Relaxed structures: NdPd2Si2

Biaxial strain was applied to NdPd2Si2 in the (001) plane. Positive strain is tensile. The atoms and the rest of the lattice relaxed, so that the only stress is the imposed one.

NdPd2Si2 (I4/mmm), spin-polarized, relaxed in PBEsol (VASP):
{"group": "I4/mmm", "cell": {"a": 4.137, "c": 10.043}, "sites": [["Nd", "2a", 0, 0, 0], ["Pd", "4d", 0, 0.5, 0.25], ["Si", "4e", 0, 0, 0.3823]]}

NdPd2Si2 (I4/mmm), +0.8% biaxial strain in the (001) plane, spin-polarized, relaxed in PBEsol (VASP):
{"group": "I4/mmm", "cell": {"a": 4.17, "c": 9.959}, "sites": [["Nd", "2a", 0, 0, 0], ["Pd", "4d", 0, 0.5, 0.25], ["Si", "4e", 0, 0, 0.3813]]}

NdPd2Si2 (I4/mmm), +1.6% biaxial strain in the (001) plane, spin-polarized, relaxed in PBEsol (VASP):
{"group": "I4/mmm", "cell": {"a": 4.203, "c": 9.885}, "sites": [["Nd", "2a", 0, 0, 0], ["Pd", "4d", 0, 0.5, 0.25], ["Si", "4e", 0, 0, 0.3802]]}

NdPd2Si2 (I4/mmm), +2.4% biaxial strain in the (001) plane, spin-polarized, relaxed in PBEsol (VASP):
{"group": "I4/mmm", "cell": {"a": 4.236, "c": 9.755}, "sites": [["Nd", "2a", 0, 0, 0], ["Pd", "4d", 0, 0.5, 0.25], ["Si", "4e", 0, 0, 0.3789]]}

NdPd2Si2 (I4/mmm), +2.4% biaxial strain in the (001) plane, other dimensions held, spin-polarized, relaxed in PBEsol (VASP):
{"group": "I4/mmm", "cell": {"a": 4.236, "c": 10.043}, "sites": [["Nd", "2a", 0, 0, 0], ["Pd", "4d", 0, 0.5, 0.25], ["Si", "4e", 0, 0, 0.3796]]}
